Magnetic moments of Rb2KCo2O4 (Fdd2)

The starting structure is that of K3Fe2O4 (Fddd), with Fe replaced by Co, and the K on one of its sites replaced by Rb.

Method
VASP relaxed the atoms and the lattice in PBE+U, with PBE PAW potentials (O, K_sv, Co, Rb_sv), a 520 eV cutoff, Gaussian smearing of 0.05 eV, U = 3.32 eV on Co d and 4×4×4 k-points along the computed cell's own vectors. r2SCAN was run once at that geometry, with no U, from the same starting spins. The spins are collinear and spin–orbit coupling is left out, so no moment has an orbital part. An atom's moment is the part within a sphere round it, so the atoms' moments needn't add up to the cell's. In a test, such moments on V to Ni lay typically 0.2 to 0.4 μB from measured ordered moments. In a test, a search of spin orders like the one below ended with antiparallel spins for three in four known antiferromagnets, and with parallel ones for seven in eight ferromagnets.

Computing times, on virtual CPUs of a shared server
Method | k-points | Work | Runs | Total CPU time
PBE+U (VASP) | 4×4×4 | 1 cell of 18 atoms, relaxed | 30 | 13 h
r2SCAN (VASP) | 4×4×4 | 1 cell of 18 atoms, fixed geometry | 1 | 59 min
A total includes any relaxation, mostly from another method's geometry, and further runs for band edges, spin states, other properties or references, whose cells and meshes can differ.

A machine-learned potential finds that the relaxed structure, once disturbed, distorts and gains about 10 meV per atom or more. The PBE+U formation energy is against the pure elements, each relaxed by the same method but with no U on Co. It includes the fitted corrections of Wang et al. (2021) that the Materials Project uses: −0.687 eV for each O and −1.638 eV for each Co. In a test on known compounds, such values lay typically 0.05 eV per atom from measured enthalpies, and over 0.18 in one case of ten. It doesn't show whether the crystal is stable against other compounds.

Structure
The crystal is orthorhombic, Fdd2 (No. 43), with a = 6.174 Å, b = 11.628 Å, c = 17.054 Å. These and the sites are of the conventional cell, and the computed one has 18 atoms.

Element | Site | Position | Spin moment in PBE+U (μB) | Spin moment in r2SCAN (μB)
O | 16b | 0.1220, 0.1213, 0.1273 | 0.13 | 0.13
O | 16b | 0.0056, 0.1966, 0.4980 | 0.14 | 0.14
K | 8a | 0, 0, 0.0003 | 0.00 | 0.00
Co | 8a | 0, 0, 0.1909 | 2.88 | 2.79
Co | 8a | 0, 0, 0.8097 | −2.52 | −2.40
Rb | 8a | 0, 0, 0.3914 | 0.00 | 0.00
Rb | 8a | 0, 0, 0.6072 | 0.00 | 0.00

Results
Property | Method and value
Net spin moment of the 18-atom cell | PBE+U gives 2.00 μB, r2SCAN gives 2.00 μB
Formation energy | PBE+U gives −1.423 eV/atom
Volume | PBE+U gives 17.01 Å³ per atom

In PBE+U the state given has antiparallel spins that don't cancel, and a gap at the computed k-points. Its spins started with sizes of 4 μB on Co. The crystal was first relaxed from a start with parallel spins, and two other patterns of signs were then tried at that geometry. The lower lay 75 meV per atom of Co below the first state, so it was relaxed in its turn and is the one given. The first had parallel spins, with a net moment of 14.00 μB for this cell. An order that wasn't tried may lie lower. The relaxation kept the symmetry of the atoms and their starting spins. Any distortions of under 0.02 Å were then averaged out. The crystal started in the space group Fddd and ended in Fdd2. That change may belong to this one state at 0 K, and need not be seen in a sample.